Relaxed structures: Ti2PtNi2

The outermost plane of Ni on both faces of a (100) film of Ti2PtNi2 was replaced by Fe, Co or Pd. The film has 15 atoms in its cell. They relaxed, at the in-plane lattice that an earlier step gave it.

A (100) film of Ti2PtNi2, about 10 Å thick (on the ordered crystal's own axes), relaxed in PBEsol:
15
Lattice="6.724 0 0 0 2.9155 0 0 0 22.0791" pbc="T T F"
Ti 4.626 0 6.744
Ni 2.412 1.458 6.824
Pt 6.655 1.458 7.74
Ni 4.128 1.458 8.517
Ti 2.139 0 8.811
Ti 5.531 0 9.886
Ni 0.854 1.458 10.218
Pt 3.362 1.458 11.04
Ni 5.87 1.458 11.861
Ti 1.193 0 12.193
Ti 4.585 0 13.268
Ni 2.596 1.458 13.562
Pt 0.069 1.458 14.339
Ti 2.098 0 15.335
Ni 4.312 1.458 15.255

A (100) film of Ti2PtNi2, about 10 Å thick (on the ordered crystal's own axes), relaxed in r2SCAN:
15
Lattice="6.724 0 0 0 2.9155 0 0 0 22.0791" pbc="T T F"
Ti 4.633 0 6.701
Ni 2.421 1.458 6.775
Pt 6.66 1.458 7.708
Ni 4.124 1.458 8.493
Ti 2.135 0 8.79
Ti 5.527 0 9.877
Ni 0.85 1.458 10.208
Pt 3.362 1.458 11.04
Ni 5.874 1.458 11.871
Ti 1.197 0 12.202
Ti 4.589 0 13.289
Ni 2.6 1.458 13.586
Pt 0.064 1.458 14.371
Ni 4.303 1.458 15.304
Ti 2.091 0 15.378

A (100) film of Ti2PtNi2, about 10 Å thick (on the ordered crystal's own axes), with Fe for the outermost Ni, spin-polarized, relaxed in PBEsol:
15
Lattice="6.724 0 0 0 2.9155 0 0 0 21.5932" pbc="T T F"
Ti 4.635 0 6.468
Fe 2.356 1.458 6.487
Pt 6.667 1.458 7.5
Ni 4.137 1.458 8.26
Ti 2.164 0 8.564
Ti 5.532 0 9.643
Ni 0.852 1.458 9.976
Pt 3.362 1.458 10.797
Ni 5.872 1.458 11.617
Ti 1.192 0 11.95
Ti 4.56 0 13.03
Ni 2.587 1.458 13.334
Pt 0.057 1.458 14.093
Ti 2.089 0 15.125
Fe 4.368 1.458 15.106

A (100) film of Ti2PtNi2, about 10 Å thick (on the ordered crystal's own axes), with Fe for the outermost Ni, spin-polarized, relaxed in r2SCAN (doubtful):
15
Lattice="6.724 0 0 0 2.9155 0 0 0 21.5932" pbc="T T F"
Ti 4.714 0 6.409
Fe 2.294 1.458 6.36
Pt 6.682 1.458 7.489
Ni 4.123 1.458 8.192
Ti 2.174 0 8.579
Ti 5.524 0 9.626
Ni 0.851 1.458 9.979
Pt 3.362 1.458 10.797
Ni 5.873 1.458 11.614
Ti 1.2 0 11.967
Ti 4.55 0 13.014
Ni 2.601 1.458 13.401
Pt 0.042 1.458 14.104
Ti 2.01 0 15.184
Fe 4.43 1.458 15.233

A (100) film of Ti2PtNi2, about 10 Å thick (on the ordered crystal's own axes), with Co for the outermost Ni, relaxed in PBEsol:
15
Lattice="6.724 0 0 0 2.9155 0 0 0 21.5932" pbc="T T F"
Ti 4.482 0 6.473
Co 2.488 1.458 6.563
Pt 6.643 1.458 7.492
Ni 4.129 1.458 8.326
Ti 2.111 0 8.465
Ti 5.556 0 9.629
Ni 0.868 1.458 9.978
Pt 3.362 1.458 10.797
Ni 5.856 1.458 11.615
Ti 1.168 0 11.965
Ti 4.612 0 13.128
Ni 2.595 1.458 13.267
Pt 0.081 1.458 14.101
Co 4.236 1.458 15.03
Ti 2.242 0 15.121

A (100) film of Ti2PtNi2, about 10 Å thick (on the ordered crystal's own axes), with Co for the outermost Ni, relaxed in r2SCAN:
15
Lattice="6.724 0 0 0 2.9155 0 0 0 21.5932" pbc="T T F"
Ti 4.492 0 6.432
Co 2.49 1.458 6.502
Pt 6.639 1.458 7.458
Ni 4.114 1.458 8.301
Ti 2.099 0 8.43
Ti 5.559 0 9.614
Ni 0.867 1.458 9.969
Pt 3.362 1.458 10.797
Ni 5.857 1.458 11.624
Ti 1.165 0 11.979
Ti 4.625 0 13.163
Ni 2.61 1.458 13.292
Pt 0.084 1.458 14.136
Co 4.234 1.458 15.091
Ti 2.232 0 15.162

A (100) film of Ti2PtNi2, about 10 Å thick (on the ordered crystal's own axes), with Pd for the outermost Ni, relaxed in PBEsol:
15
Lattice="6.724 0 0 0 2.9155 0 0 0 21.5932" pbc="T T F"
Pd 2.477 1.458 6.341
Ti 4.743 0 6.467
Pt 6.65 1.458 7.533
Ni 4.122 1.458 8.257
Ti 2.127 0 8.574
Ti 5.517 0 9.646
Ni 0.864 1.458 9.982
Pt 3.362 1.458 10.797
Ni 5.86 1.458 11.611
Ti 1.207 0 11.947
Ti 4.597 0 13.019
Ni 2.602 1.458 13.336
Pt 0.074 1.458 14.06
Ti 1.981 0 15.126
Pd 4.247 1.458 15.252

A (100) film of Ti2PtNi2, about 10 Å thick (on the ordered crystal's own axes), with Pd for the outermost Ni, relaxed in r2SCAN:
15
Lattice="6.724 0 0 0 2.9155 0 0 0 21.5932" pbc="T T F"
Pd 2.494 1.458 6.279
Ti 4.76 0 6.422
Pt 6.655 1.458 7.509
Ni 4.117 1.458 8.229
Ti 2.122 0 8.554
Ti 5.514 0 9.638
Ni 0.861 1.458 9.975
Pt 3.362 1.458 10.797
Ni 5.863 1.458 11.619
Ti 1.21 0 11.956
Ti 4.602 0 13.039
Ni 2.607 1.458 13.364
Pt 0.069 1.458 14.084
Ti 1.964 0 15.171
Pd 4.23 1.458 15.315
